Ba3CrMn2O9 (R3m)

The starting structure is that of BaMnO3 (R-3m), with the Mn on one of its sites replaced by Cr.

VASP relaxed the atoms and the lattice in PBE+U, with PBE PAW potentials (O, Cr_pv, Mn_pv, Ba_sv_GW), a 520 eV cutoff, Gaussian smearing of 0.05 eV, U = 3.7 eV on Cr d, U = 3.9 eV on Mn d and 5×5×5 k-points along the computed cell's own vectors. r2SCAN was run once at that geometry, with no U, from the same starting spins. Its potential for Cr has the 3p shell in the core. The spins are collinear and spin–orbit coupling is left out, so no moment has an orbital part. An atom's moment is the part within a sphere round it, so the atoms' moments needn't add up to the cell's. In a test, such moments on V to Ni lay typically 0.2 to 0.4 μB from measured ordered moments. In a test, a search of spin orders like the one below ended with antiparallel spins for three in four known antiferromagnets, and with parallel ones for seven in eight ferromagnets.

Computing times, on virtual CPUs of a shared server
Method | k-points | Work | Runs | Total CPU time
PBE+U (VASP) | 5×5×5 | 1 cell of 15 atoms, relaxed | 7 | 80 min
r2SCAN (VASP) | 5×5×5 | 1 cell of 15 atoms, fixed geometry | 1 | 30 min
A total includes any relaxation, mostly from another method's geometry, and further runs for band edges, spin states, other properties or references, whose cells and meshes can differ.

The relaxed crystal lies within 0.1 Å of the higher symmetry R-3m. In a test of crystals so near a higher symmetry, about one in twenty had stopped over 1 meV per atom short of its minimum. The PBE+U formation energy is against the pure elements, each relaxed by the same method but with no U on Cr or Mn. It includes the fitted corrections of Wang et al. (2021) that the Materials Project uses: −0.687 eV for each O, −1.999 eV for each Cr and −1.668 eV for each Mn. In a test on known compounds, such values lay typically 0.05 eV per atom from measured enthalpies, and over 0.18 in one case of ten. It doesn't show whether the crystal is stable against other compounds.

Net spin moment of the 15-atom cell: PBE+U gives 2.00 μB, r2SCAN gives 2.00 μB
Formation energy: PBE+U gives −2.511 eV/atom
Volume: PBE+U gives 13.51 Å³ per atom

In PBE+U the state given has antiparallel spins that don't cancel, and a gap at the computed k-points. Its spins started with sizes of 4 μB on Cr and 5 μB on Mn. The crystal was first relaxed from a start with parallel spins, and two other patterns of signs were then tried at that geometry. The lower lay 84 meV per atom of Cr or Mn below the first state, so it was relaxed in its turn and is the one given. The first had parallel spins, with a net moment of 8.00 μB for this cell. An order that wasn't tried may lie lower. The relaxation kept the symmetry of the atoms and their starting spins. Any distortions of under 0.02 Å were then averaged out. The crystal started in the space group R-3m and ended in R3m. That change may belong to this one state at 0 K, and need not be seen in a sample.

The crystal is trigonal (R3m). Its 15-atom cell in POSCAR format:
Ba3CrMn2O9
1.0
5.7293 0 0
-2.8647 -4.9618 0
0 3.3078 -7.1268
O Cr Mn Ba
9 1 2 3
Direct
0.5003 0.5002 0.0005
0.9999 0.5002 0.0005
0.5003 0.0006 0.0005
0.7067 0.4134 0.6775
0.7067 0.9708 0.6775
0.2641 0.9708 0.6775
0.293 0.0307 0.3236
0.293 0.5859 0.3236
0.7377 0.0307 0.3236
0.4996 0.9991 0.4987
0.3808 0.7615 0.1423
0.6187 0.2373 0.856
0.221 0.4419 0.6629
0.7785 0.5569 0.3354
0.9999 0.9998 0.9997

Spin moments in μB, in the same order of atoms:
PBE+U: 0.00 0.00 0.00 0.03 0.03 0.03 −0.07 −0.07 −0.07 2.01 3.08 −2.99 0.00 0.01 0.00
r2SCAN: 0.00 0.00 0.00 0.00 0.00 0.00 −0.04 −0.04 −0.04 1.92 2.83 −2.72 0.00 0.00 0.00